Relaxed structures: CaMn2O4

In CaMn2O4, every Mn atom was replaced by Fe or Co. Each began in the structure of CaMn2O4, and the atoms and the lattice relaxed within its symmetry.

CaFe2O4 (P-1), spin-polarized, not the ground state, relaxed in PBE (GPAW):
{"group": "P-1", "cell": {"a": 5.737, "b": 5.787, "c": 6.309, "alpha": 116.76, "beta": 116.33, "gamma": 90.78}, "sites": [["Ca", "2i", 0.3729, 0.1228, 0.2467], ["Fe", "1b", 0, 0, 0.5], ["Fe", "1c", 0, 0.5, 0], ["Fe", "1e", 0.5, 0.5, 0], ["Fe", "1g", 0, 0.5, 0.5], ["O", "2i", 0.0197, 0.7025, 0.844], ["O", "2i", 0.1959, 0.8155, 0.3435], ["O", "2i", 0.3207, 0.1444, 0.8434], ["O", "2i", 0.3534, 0.4788, 0.6594]]}

CaCo2O4 (P-1), held on the lattice of CaMn2O4, spin-polarized, relaxed in PBE (GPAW):
{"group": "P-1", "cell": {"a": 5.807, "b": 5.809, "c": 6.378, "alpha": 117.02, "beta": 117.01, "gamma": 90.14}, "sites": [["Ca", "2i", 0.1247, 0.3747, 0.2495], ["Co", "1b", 0, 0, 0.5], ["Co", "1d", 0.5, 0, 0], ["Co", "1e", 0.5, 0.5, 0], ["Co", "1f", 0.5, 0, 0.5], ["O", "2i", 0.1546, 0.0276, 0.847], ["O", "2i", 0.1783, 0.3459, 0.653], ["O", "2i", 0.3079, 0.6808, 0.1533], ["O", "2i", 0.4742, 0.8071, 0.6528]]}
